Relaxed structures: W3MoSe2Te6

In W3MoSe2Te6, every W atom was replaced by Nb or Sn. Each began in the structure of W3MoSe2Te6, and the atoms and the lattice relaxed within its symmetry.

W3MoSe2Te6 (P3m1), relaxed in r2SCAN+rVV10 (VASP):
{"group": "P3m1", "cell": {"a": 3.479, "c": 27.974}, "sites": [["Mo", "1b", "1/3", "2/3", 0.2563], ["Se", "1b", "1/3", "2/3", 0.4419], ["Se", "1b", "1/3", "2/3", 0.5571], ["Te", "1a", 0, 0, 0.1911], ["Te", "1a", 0, 0, 0.3214], ["Te", "1a", 0, 0, 0.6775], ["Te", "1a", 0, 0, 0.8081], ["Te", "1b", "1/3", "2/3", 0.065], ["Te", "1b", "1/3", "2/3", 0.9343], ["W", "1a", 0, 0, 0.4995], ["W", "1a", 0, 0, 0.9996], ["W", "1b", "1/3", "2/3", 0.7428]]}

W3MoSe2Te6 (P3m1), relaxed in rev-vdW-DF2 (VASP):
{"group": "P3m1", "cell": {"a": 3.473, "c": 27.732}, "sites": [["Mo", "1b", "1/3", "2/3", 0.256], ["Se", "1b", "1/3", "2/3", 0.4407], ["Se", "1b", "1/3", "2/3", 0.5581], ["Te", "1a", 0, 0, 0.1897], ["Te", "1a", 0, 0, 0.3223], ["Te", "1a", 0, 0, 0.6764], ["Te", "1a", 0, 0, 0.8097], ["Te", "1b", "1/3", "2/3", 0.0664], ["Te", "1b", "1/3", "2/3", 0.9331], ["W", "1a", 0, 0, 0.4994], ["W", "1a", 0, 0, 0.9997], ["W", "1b", "1/3", "2/3", 0.743]]}

Nb3MoSe2Te6 (P3m1), relaxed in rev-vdW-DF2 (VASP):
{"group": "P3m1", "cell": {"a": 3.572, "c": 27.13}, "sites": [["Mo", "1b", "1/3", "2/3", 0.2561], ["Nb", "1a", 0, 0, 0.0013], ["Nb", "1a", 0, 0, 0.4978], ["Nb", "1b", "1/3", "2/3", 0.743], ["Se", "1b", "1/3", "2/3", 0.4375], ["Se", "1b", "1/3", "2/3", 0.5582], ["Te", "1a", 0, 0, 0.1899], ["Te", "1a", 0, 0, 0.3225], ["Te", "1a", 0, 0, 0.6735], ["Te", "1a", 0, 0, 0.8124], ["Te", "1b", "1/3", "2/3", 0.0704], ["Te", "1b", "1/3", "2/3", 0.932]]}

Sn3MoSe2Te6 (P3m1), unstable to distortion according to a learned potential, relaxed in rev-vdW-DF2 (VASP):
{"group": "P3m1", "cell": {"a": 3.865, "c": 25.946}, "sites": [["Mo", "1b", "1/3", "2/3", 0.2589], ["Se", "1b", "1/3", "2/3", 0.436], ["Se", "1b", "1/3", "2/3", 0.5743], ["Sn", "1a", 0, 0, 0.0004], ["Sn", "1a", 0, 0, 0.501], ["Sn", "1b", "1/3", "2/3", 0.7382], ["Te", "1a", 0, 0, 0.1936], ["Te", "1a", 0, 0, 0.3243], ["Te", "1a", 0, 0, 0.6615], ["Te", "1a", 0, 0, 0.8218], ["Te", "1b", "1/3", "2/3", 0.0739], ["Te", "1b", "1/3", "2/3", 0.9106]]}
